Relaxed structures: FeOI

In FeOI, every Fe atom was replaced by Sc or V. Each began in the structure of FeOI, and the atoms and the lattice relaxed within its symmetry.

ScOI (Pmmn), unstable to distortion according to a learned potential, relaxed in rVV10 (our DFT code):
{"group": "Pmmn", "origin": 2, "cell": {"a": 3.737, "b": 3.998, "c": 9.378}, "sites": [["I", "2b", 0.25, 0.75, 0.3318], ["O", "2b", 0.25, 0.75, 0.9741], ["Sc", "2a", 0.25, 0.25, 0.9052]]}

ScOI (Pmmn), unstable to distortion according to a learned potential, relaxed in r2SCAN+rVV10 (VASP):
{"group": "Pmmn", "origin": 2, "cell": {"a": 3.708, "b": 3.979, "c": 9.392}, "sites": [["I", "2b", 0.25, 0.75, 0.3285], ["O", "2b", 0.25, 0.75, 0.9744], ["Sc", "2a", 0.25, 0.25, 0.9059]]}

VOI (P2/c), spin-polarized, relaxed in r2SCAN+rVV10 (VASP):
{"group": "P2/c", "cell": {"a": 3.584, "b": 9.025, "c": 5.197, "beta": 132.75}, "sites": [["I", "2f", 0.5, 0.3194, 0.25], ["O", "2f", 0.5, 0.038, 0.75], ["V", "2e", 0, 0.0921, 0.25]]}

ScOI (P2/c), held on the lattice of FeOI, relaxed in rVV10 (our DFT code):
{"group": "P2/c", "cell": {"a": 3.677, "b": 8.965, "c": 5.216, "beta": 133.94}, "sites": [["I", "2f", 0.5, 0.348, 0.75], ["O", "2f", 0.5, 0.0222, 0.25], ["Sc", "2e", 0, 0.1057, 0.75]]}
